Relaxed structures: TiTaW2

In TiTaW2, every Ti atom was replaced by Nb or Mo. Each began in the structure of TiTaW2, and the atoms and the lattice relaxed within its symmetry.

TiTaW2 (P4/mmm), relaxed in PBE+rVV10L (VASP):
{"group": "P4/mmm", "cell": {"a": 4.535, "c": 3.204}, "sites": [["Ta", "1c", 0.5, 0.5, 0], ["Ti", "1a", 0, 0, 0], ["W", "2e", 0, 0.5, 0.5]]}

TiTaW2 (P4/mmm), relaxed in r2SCAN (our DFT code):
{"group": "P4/mmm", "cell": {"a": 4.525, "c": 3.199}, "sites": [["Ta", "1c", 0.5, 0.5, 0], ["Ti", "1a", 0, 0, 0], ["W", "2e", 0, 0.5, 0.5]]}

NbTaW2 (P4/mmm), relaxed in PBE+rVV10L (VASP):
{"group": "P4/mmm", "cell": {"a": 4.574, "c": 3.228}, "sites": [["Nb", "1a", 0, 0, 0], ["Ta", "1c", 0.5, 0.5, 0], ["W", "2e", 0, 0.5, 0.5]]}

MoTaW2 (P4/mmm), relaxed in PBE+rVV10L (VASP):
{"group": "P4/mmm", "cell": {"a": 4.524, "c": 3.202}, "sites": [["Mo", "1a", 0, 0, 0], ["Ta", "1c", 0.5, 0.5, 0], ["W", "2e", 0, 0.5, 0.5]]}

MoTaW2 (P4/mmm), relaxed in r2SCAN (our DFT code):
{"group": "P4/mmm", "cell": {"a": 4.513, "c": 3.194}, "sites": [["Mo", "1a", 0, 0, 0], ["Ta", "1c", 0.5, 0.5, 0], ["W", "2e", 0, 0.5, 0.5]]}

MoTaW2 (P4/mmm), held on the lattice of TiTaW2, relaxed in PBE+rVV10L (VASP):
{"group": "P4/mmm", "cell": {"a": 4.535, "c": 3.205}, "sites": [["Mo", "1a", 0, 0, 0], ["Ta", "1c", 0.5, 0.5, 0], ["W", "2e", 0, 0.5, 0.5]]}
